Relaxed structures: ThAgPO

One point defect at a time was put into ThAgPO: Th vacancy; F interstitial. The perfect cell has 32 atoms. Its lattice was held, and the atoms relaxed.

ThAgPO (P4/nmm), relaxed in r2SCAN:
{"group": "P4/nmm", "origin": 2, "cell": {"a": 3.973, "c": 8.843}, "sites": [["Ag", "2b", 0.25, 0.75, 0.5], ["O", "2a", 0.25, 0.75, 0], ["P", "2c", 0.25, 0.25, 0.7011], ["Th", "2c", 0.25, 0.25, 0.1533]]}

ThAgPO (P4/nmm), relaxed in PBEsol:
{"group": "P4/nmm", "origin": 2, "cell": {"a": 3.95, "c": 8.591}, "sites": [["Ag", "2b", 0.25, 0.75, 0.5], ["O", "2a", 0.25, 0.75, 0], ["P", "2c", 0.25, 0.25, 0.6994], ["Th", "2c", 0.25, 0.25, 0.1562]]}

A neutral Th vacancy in ThAgPO (P4/nmm), 32-atom cell, relaxed in r2SCAN:
{"group": "I4mm", "cell": {"a": 7.946, "c": 17.687}, "sites": [["Ag", "8d", 0, 0.2487, 0.5053], ["Ag", "8d", 0, 0.2515, 0.9971], ["O", "8d", 0, 0.2447, 0.2478], ["O", "8d", 0, 0.2765, 0.7569], ["P", "2a", 0, 0, 0.4033], ["P", "2a", 0, 0, 0.9006], ["P", "4b", 0, 0.5, 0.4066], ["P", "8c", 0.2439, 0.2439, 0.0947], ["Th", "2a", 0, 0, 0.1725], ["Th", "4b", 0, 0.5, 0.1752], ["Th", "8c", 0.2467, 0.2467, 0.8203]]}

A neutral Th vacancy in ThAgPO (P4/nmm), 32-atom cell, relaxed in PBEsol:
{"group": "I4mm", "cell": {"a": 7.9, "c": 17.182}, "sites": [["Ag", "8d", 0, 0.249, 0.5043], ["Ag", "8d", 0, 0.2511, 0.9975], ["O", "8d", 0, 0.2449, 0.248], ["O", "8d", 0, 0.2752, 0.7565], ["P", "2a", 0, 0, 0.4037], ["P", "2a", 0, 0, 0.9011], ["P", "4b", 0, 0.5, 0.4063], ["P", "8c", 0.2453, 0.2453, 0.095], ["Th", "2a", 0, 0, 0.171], ["Th", "4b", 0, 0.5, 0.1738], ["Th", "8c", 0.2468, 0.2468, 0.8216]]}

A neutral F interstitial in ThAgPO (P4/nmm), 32-atom cell, relaxed in r2SCAN:
{"group": "I4mm", "cell": {"a": 7.946, "c": 17.687}, "sites": [["Ag", "8d", 0, 0.2465, 0.9997], ["Ag", "8d", 0, 0.2639, 0.494], ["F", "2a", 0, 0, 0.5623], ["O", "8d", 0, 0.2517, 0.2507], ["O", "8d", 0, 0.2544, 0.7515], ["P", "2a", 0, 0, 0.3967], ["P", "2a", 0, 0, 0.8986], ["P", "4b", 0, 0.5, 0.3981], ["P", "8c", 0.2433, 0.2433, 0.1003], ["Th", "2a", 0, 0, 0.1732], ["Th", "2a", 0, 0, 0.6833], ["Th", "4b", 0, 0.5, 0.1729], ["Th", "8c", 0.2473, 0.2473, 0.3266]]}

A neutral F interstitial in ThAgPO (P4/nmm), 32-atom cell, relaxed in PBEsol:
{"group": "I4mm", "cell": {"a": 7.9, "c": 17.182}, "sites": [["Ag", "8d", 0, 0.2466, 0.9989], ["Ag", "8d", 0, 0.264, 0.4942], ["F", "2a", 0, 0, 0.5629], ["O", "8d", 0, 0.251, 0.2503], ["O", "8d", 0, 0.2561, 0.7522], ["P", "2a", 0, 0, 0.3981], ["P", "2a", 0, 0, 0.8986], ["P", "4b", 0, 0.5, 0.3981], ["P", "8c", 0.2446, 0.2446, 0.0989], ["Th", "2a", 0, 0, 0.1716], ["Th", "2a", 0, 0, 0.6859], ["Th", "4b", 0, 0.5, 0.1713], ["Th", "8c", 0.2465, 0.2465, 0.3284]]}
